Crystal record: Hf3TaW8 (R3m)

This crystal was derived from Hf3ZrW8 (R3m; itself made from HfW2 by substitution) by replacing Zr by Ta.

The geometry is from PBE (Quantum ESPRESSO, 50 Ry cutoff) under symmetry constraints. Values from the machine-learned potential PET-OMat-S follow a separate relaxation.

Computing times, on virtual CPUs of a shared server
Method | k-points | One run
PBE (Quantum ESPRESSO) | 6×6×6 | 5.8 min on 8 CPUs
r2SCAN+rVV10 (VASP) | 6×6×6 | not given
PET-OMat-S | n/a | under 1 s on 1 CPU
One run is the wall time to compute the 12-atom cell from scratch, at fixed geometry with those k-points, plus any analysis of its bands, orbitals and charges, which differs between methods.

The density of states is a broadened average over interpolated bands, and can be 20% or more from the value at the Fermi level itself.

data_Hf3TaW8
_symmetry_space_group_name_H-M 'R3m'
_symmetry_Int_Tables_number 160
_cell_length_a 5.362
_cell_length_b 5.362
_cell_length_c 26.254
_cell_angle_alpha 90
_cell_angle_beta 90
_cell_angle_gamma 120
loop_
_atom_site_label
_atom_site_fract_x
_atom_site_fract_y
_atom_site_fract_z
Ta1 0 0 0.875
Hf1 0 0 0.9997
Hf2 0 0 0.3749
Hf3 0 0 0.5004
W1 0.3336 0.1668 0.1047
W2 0 0 0.6874
W3 0.1667 0.3334 0.2703
W4 0 0 0.1876

At 0 K, PET-OMat-S finds no imaginary vibration in a supercell of 48 atoms.

Method | Formation energy (eV/atom) | Volume per atom (Å³) | Bulk modulus (GPa) | Density of states within 0.4 eV of E_F (states/eV per atom)
PBE | −0.124 | 18.16 | n/a | 0.43
PET-OMat-S | −0.109 | 18.18 | 223 | n/a

It has no band gap in PBE, and the states at the Fermi level are mainly W d.